Magnetic moments of CsK2Mn2F7 (I4/mmm)

The starting structure is that of RbK2Mn2F7 (I4/mmm), with Rb replaced by Cs.

Method
VASP relaxed the atoms and the lattice in PBE+U, with PBE PAW potentials (F, K_sv, Mn_pv, Cs_sv), a 520 eV cutoff, Gaussian smearing of 0.05 eV, U = 3.9 eV on Mn d and 4×4×4 k-points along the computed cell's own vectors. r2SCAN was run once at that geometry, with no U, from the same starting spins. The spins are collinear and spin–orbit coupling is left out, so no moment has an orbital part. An atom's moment is the part within a sphere round it, so the atoms' moments needn't add up to the cell's. In a test, such moments on V to Ni lay typically 0.2 to 0.4 μB from measured ordered moments. In a test, a search of spin orders like the one below ended with antiparallel spins for three in four known antiferromagnets, and with parallel ones for seven in eight ferromagnets.

Computing times, on virtual CPUs of a shared server
Method | k-points | Work | Runs | Total CPU time
PBE+U (VASP) | 4×4×4 | 1 cell of 24 atoms, relaxed | 8 | 5 h
r2SCAN (VASP) | 4×4×4 | 1 cell of 24 atoms, fixed geometry | 1 | 2.1 h
A total includes any relaxation, mostly from another method's geometry, and further runs for band edges, spin states, other properties or references, whose cells and meshes can differ.

The PBE+U formation energy is against the pure elements, each relaxed by the same method but with no U on Mn. It includes the fitted corrections of Wang et al. (2021) that the Materials Project uses: −0.462 eV for each F and −1.668 eV for each Mn. In a test on known compounds, such values lay typically 0.05 eV per atom from measured enthalpies, and over 0.18 in one case of ten. It doesn't show whether the crystal is stable against other compounds.

Structure
The crystal is tetragonal (I4/mmm). Its 24-atom cell in JSON:
{"lattice_angstrom": [[4.3201, 4.3201, 0.0], [-4.3201, 4.3201, 0.0], [-2.1601, 2.1601, 11.0891]], "species": ["F", "F", "F", "F", "F", "F", "F", "F", "F", "F", "F", "F", "F", "F", "K", "K", "K", "K", "Mn", "Mn", "Mn", "Mn", "Cs", "Cs"], "fractional": [[0.75, 0.852, 0.796], [0.25, 0.852, 0.796], [0.5, 0.3044, 0.3913], [0.5, 0.6956, 0.6087], [0.0, 0.0, 0.0], [0.75, 0.148, 0.204], [0.25, 0.148, 0.204], [0.25, 0.352, 0.796], [0.75, 0.352, 0.796], [0.0, 0.8044, 0.3913], [0.0, 0.1956, 0.6087], [0.5, 0.5, 0.0], [0.25, 0.648, 0.204], [0.75, 0.648, 0.204], [0.5, 0.1871, 0.6258], [0.5, 0.8129, 0.3742], [0.0, 0.6871, 0.6258], [0.0, 0.3129, 0.3742], [0.5, 0.6008, 0.7985], [0.5, 0.3992, 0.2015], [0.0, 0.1008, 0.7985], [0.0, 0.8992, 0.2015], [0.5, 0.0, 0.0], [0.0, 0.5, 0.0]]}

Spin moments in μB, in the same order of atoms:
PBE+U: 0.00 0.00 −0.03 0.03 0.00 0.00 0.00 0.00 0.00 0.03 −0.03 0.00 0.00 0.00 0.00 0.00 0.00 0.00 4.66 −4.66 −4.66 4.66 0.00 0.00
r2SCAN: 0.00 0.00 −0.04 0.04 0.00 0.00 0.00 0.00 0.00 0.04 −0.04 0.00 0.00 0.00 0.00 0.00 0.00 0.00 4.60 −4.60 −4.60 4.60 0.00 0.00

Results
Property | Method and value
Net spin moment of the 24-atom cell | PBE+U gives 0.00 μB, r2SCAN gives 0.00 μB
Formation energy | PBE+U gives −3.009 eV/atom
Volume | PBE+U gives 17.25 Å³ per atom

In PBE+U the state given has antiparallel spins that cancel, and a gap at the computed k-points. Its spins started with sizes of 5 μB on Mn. The cell was doubled to hold this order. The crystal was first relaxed from a start with parallel spins, and two other patterns of signs were then tried at that geometry. The lower lay 14 meV per atom of Mn below the first state, so it was relaxed in its turn and is the one given. The first had parallel spins, with a net moment of 20.00 μB for this cell. An order that wasn't tried may lie lower. The relaxation kept the symmetry of the atoms and their starting spins. Any distortions of under 0.02 Å were then averaged out.